Relaxed structures: W2CSi

One point defect at a time was put into W2CSi: Si vacancy; C interstitial. The perfect cell has 32 atoms. Its lattice was held, and the atoms relaxed.

W2CSi (P63/mmc), relaxed in PBE:
{"group": "P6_3/mmc", "cell": {"a": 3.13, "c": 12.262}, "sites": [["C", "2a", 0, 0, 0], ["Si", "2c", "1/3", "2/3", 0.25], ["W", "4f", "1/3", "2/3", 0.5939]]}

A neutral Si vacancy in W2CSi (P63/mmc), 32-atom cell, relaxed in PBE:
{"group": "P-6m2", "cell": {"a": 6.261, "c": 12.262}, "sites": [["C", "2i", "2/3", "1/3", 0.2493], ["C", "6n", 0.1652, 0.3304, 0.2477], ["Si", "1d", "1/3", "2/3", 0.5], ["Si", "3j", 0.0156, 0.5078, 0], ["Si", "3k", 0.3147, 0.1573, 0.5], ["W", "2g", 0, 0, 0.3354], ["W", "2h", "1/3", "2/3", 0.163], ["W", "6n", 0.3471, 0.1735, 0.1528], ["W", "6n", 0.5005, 0.0009, 0.3478]]}

A neutral C interstitial in W2CSi (P63/mmc), 32-atom cell, relaxed in PBE:
{"group": "P-6m2", "cell": {"a": 6.261, "c": 12.262}, "sites": [["C", "1e", "2/3", "1/3", 0], ["C", "2g", 0, 0, 0.2494], ["C", "6n", 0.5009, 0.0018, 0.2555], ["Si", "1c", "1/3", "2/3", 0], ["Si", "1f", "2/3", "1/3", 0.5], ["Si", "3j", 0.3165, 0.1583, 0], ["Si", "3k", 0.1698, 0.3395, 0.5], ["W", "2h", "1/3", "2/3", 0.3453], ["W", "2i", "2/3", "1/3", 0.1688], ["W", "6n", 0.1669, 0.3337, 0.1596], ["W", "6n", 0.3244, 0.1622, 0.349]]}
